Relaxed structures: Sn3SiGe4

In Sn3SiGe4, one Si atom in 4 was replaced by In or Sb. All runs used one cell of 32 atoms, in which the atoms and the lattice relaxed.

Sn3SiGe4 (P3m1), relaxed in PBEsol (GPAW):
{"group": "P3m1", "cell": {"a": 4.217, "c": 13.829}, "sites": [["Ge", "1a", 0, 0, 0.0752], ["Ge", "1a", 0, 0, 0.4144], ["Ge", "1a", 0, 0, 0.8973], ["Ge", "1b", "1/3", "2/3", 0.6721], ["Si", "1b", "1/3", "2/3", 0.8476], ["Sn", "1a", 0, 0, 0.6042], ["Sn", "1c", "2/3", "1/3", 0.1425], ["Sn", "1c", "2/3", "1/3", 0.3467]]}

In substituting for Si in Sn3SiGe4 (P3m1), 1 in 4, relaxed in PBEsol (GPAW):
{"group": "P3m1", "cell": {"a": 8.466, "c": 13.923}, "sites": [["Ge", "1a", 0, 0, 0.3359], ["Ge", "1b", "1/3", "2/3", 0.1049], ["Ge", "1b", "1/3", "2/3", 0.5832], ["Ge", "1b", "1/3", "2/3", 0.9273], ["Ge", "3d", 0.3341, 0.167, 0.587], ["Ge", "3d", 0.3385, 0.1692, 0.9245], ["Ge", "3d", 0.347, 0.1735, 0.1004], ["Ge", "3d", 0.5013, 0.0025, 0.3262], ["In", "1a", 0, 0, 0.1501], ["Si", "3d", 0.5027, 0.0054, 0.1509], ["Sn", "1b", "1/3", "2/3", 0.3929], ["Sn", "1c", "2/3", "1/3", 0.6526], ["Sn", "1c", "2/3", "1/3", 0.8518], ["Sn", "3d", 0.1668, 0.3336, 0.8585], ["Sn", "3d", 0.1674, 0.3347, 0.6542], ["Sn", "3d", 0.3342, 0.1671, 0.3988]]}

Sb substituting for Si in Sn3SiGe4 (P3m1), 1 in 4, spin-polarized, relaxed in PBEsol (GPAW):
{"group": "P3m1", "cell": {"a": 8.515, "c": 13.844}, "sites": [["Ge", "1a", 0, 0, 0.3395], ["Ge", "1b", "1/3", "2/3", 0.1041], ["Ge", "1b", "1/3", "2/3", 0.5863], ["Ge", "1b", "1/3", "2/3", 0.9257], ["Ge", "3d", 0.0003, 0.5002, 0.3289], ["Ge", "3d", 0.3327, 0.1664, 0.5868], ["Ge", "3d", 0.3359, 0.1679, 0.9217], ["Ge", "3d", 0.3619, 0.1809, 0.0989], ["Sb", "1a", 0, 0, 0.148], ["Si", "3d", 0.0006, 0.5003, 0.1539], ["Sn", "1b", "1/3", "2/3", 0.3954], ["Sn", "1c", "2/3", "1/3", 0.6508], ["Sn", "1c", "2/3", "1/3", 0.8541], ["Sn", "3d", 0.1668, 0.3337, 0.6531], ["Sn", "3d", 0.1673, 0.3347, 0.8587], ["Sn", "3d", 0.3371, 0.1686, 0.3967]]}
